Crystal record: Ca5Ga (P4/mmm)

The starting structure is a calculated one from the Alexandria database (agm005546501).

How was it computed?
The geometry is from r2SCAN (our DFT code, 500 eV cutoff) under symmetry constraints. Values from PBEsol (our DFT code) follow a separate relaxation.

Computing times, on virtual CPUs of a shared Intel Xeon server
Method | k-points | One run
r2SCAN (our DFT code) | 9×9×3 | 58 s on 1 CPU
PBEsol (our DFT code) | 9×9×3 | 40 s on 1 CPU
r2SCAN+D3(BJ) (GPAW) | 9×9×3 | not given
HSE06 (our DFT code) | 7×7×3 | 58 s on 4 CPUs
HISS (our DFT code) | 7×7×3 | 56 s on 4 CPUs
One run is the wall time to compute the 6-atom cell from scratch, at fixed geometry with those k-points, plus any analysis of its bands, orbitals and charges, which differs between methods.

The plasma energy is the unscreened one, from the bands' slopes on the Fermi surface, which was sampled on a fine grid of its own, and not on the k-mesh. It is not the plasmon's energy, which is shifted by transitions between bands. Among metals that have been measured, Drude fits to optical data mostly come within 10% of such values for simple and noble metals. They are up to about 40% lower for transition metals and their compounds, and lower still for strongly correlated ones. The mean over directions is a root mean square. The resistivity is only the part that phonons cause in a perfect, ordered crystal, by the Boltzmann equation with harmonic phonons and no thermal expansion. In tests, half of 74 compounds measured 1.1 to 2 times r2SCAN's value, or 1.2 to 2.1 times PBEsol's, in part from their defects. A quarter measured more, carbides often several times as much, and a few about a third less than was computed. The mean over directions is the inverse of the mean conductivity, and is near a polycrystal's value.

Where are the atoms?
data_Ca5Ga
_symmetry_space_group_name_H-M 'P4/mmm'
_symmetry_Int_Tables_number 123
_cell_length_a 3.765
_cell_length_b 3.765
_cell_length_c 15.39
_cell_angle_alpha 90
_cell_angle_beta 90
_cell_angle_gamma 90
loop_
_atom_site_label
_atom_site_fract_x
_atom_site_fract_y
_atom_site_fract_z
Ca1 0 0 0
Ca2 0 0 0.3861
Ca3 0.5 0.5 0.191
Ga1 0.5 0.5 0.5

What does the calculation predict?
Formation energy (eV/atom): r2SCAN gives −0.165, PBEsol gives −0.153
Volume per atom (Å³): r2SCAN gives 36.36, PBEsol gives 34.59
Resistivity from phonons at 300 K (mean over directions), in μΩ cm: r2SCAN gives 19.3, PBEsol gives 21.5
Drude plasma energy (mean over directions), in eV: r2SCAN gives 3.57, PBEsol gives 3.05

It has no band gap in r2SCAN. It has none in HSE06 or HISS either.

What is known of its stability?
At 0 K, r2SCAN finds no imaginary vibration in a supercell of 192 atoms.